HfPdSi (P-62m)

HfPdSi was built from HfPdSi (Pnma) by relaxing it anew from a structure of space group P-62m.

VASP relaxed the cell in r2SCAN, with PBE PAW potentials (Si, Pd, Hf_pv), a 450 eV cutoff, Gaussian smearing of 0.1 eV. A copy was also relaxed with the machine-learned potential PET-OMAD-S.

Computing times, on virtual CPUs of a shared Intel Xeon server
Method | k-points | One run
r2SCAN (VASP) | 6×6×8 | 3.4 min on 1 CPU
PET-OMAD-S | n/a | under 1 s on 1 CPU
One run is the wall time to compute the 9-atom cell from scratch, at fixed geometry with those k-points, plus any analysis of its bands, orbitals and charges, which differs between methods.

The thermal expansion is from quasi-harmonic theory to first order, for the perfect crystal. Against 74 measured crystals, r2SCAN's mean coefficient was typically 10% off, and one time in ten 30% or more. PBEsol's was no worse, at 9% and 21%. The phonons were computed in supercells, with k-meshes of their own and a smearing of 0.3 eV. The learned potential's expansion is only a rough guide: typically 10% off PBEsol's, and at times a third or more. A metal's electrons add a small part, which the learned potential leaves out. The heat capacity is that of harmonic phonons and any free electrons at the static lattice, with the work of expansion. Against 65 measured crystals, the heat capacity in r2SCAN or PBEsol was typically 1.5% off, and one time in ten 5% or more.

The crystal is hexagonal (P-62m). Its primitive cell in POSCAR format:
HfPdSi
1.0
6.5853 0 0
-3.2927 5.7031 0
0 0 3.8493
Si Pd Hf
3 3 3
Direct
0 0 0
0.3333 0.6667 0.5
0.6667 0.3333 0.5
0.7439 0 0.5
0.2561 0.2561 0.5
0 0.7439 0.5
0.4147 0 0
0.5853 0.5853 0
0 0.4147 0

At 0 K, r2SCAN finds no imaginary vibration at the zone centre. In r2SCAN another structure, of space group Pnma, lies 48 meV/atom lower.

Property | r2SCAN | PET-OMAD-S
Formation energy (eV/atom) | −0.939 | −0.975
Volume per atom (Å³) | 16.06 | 15.86
Mean linear thermal expansion coefficient at 300 K (10⁻⁶/K) | 9.07 | 9.37
Heat capacity at constant pressure at 300 K (J/(K·mol of atoms)) | 23.5 | 23.3

It has no band gap in r2SCAN, and the states at the Fermi level are mainly Hf d and Pd d.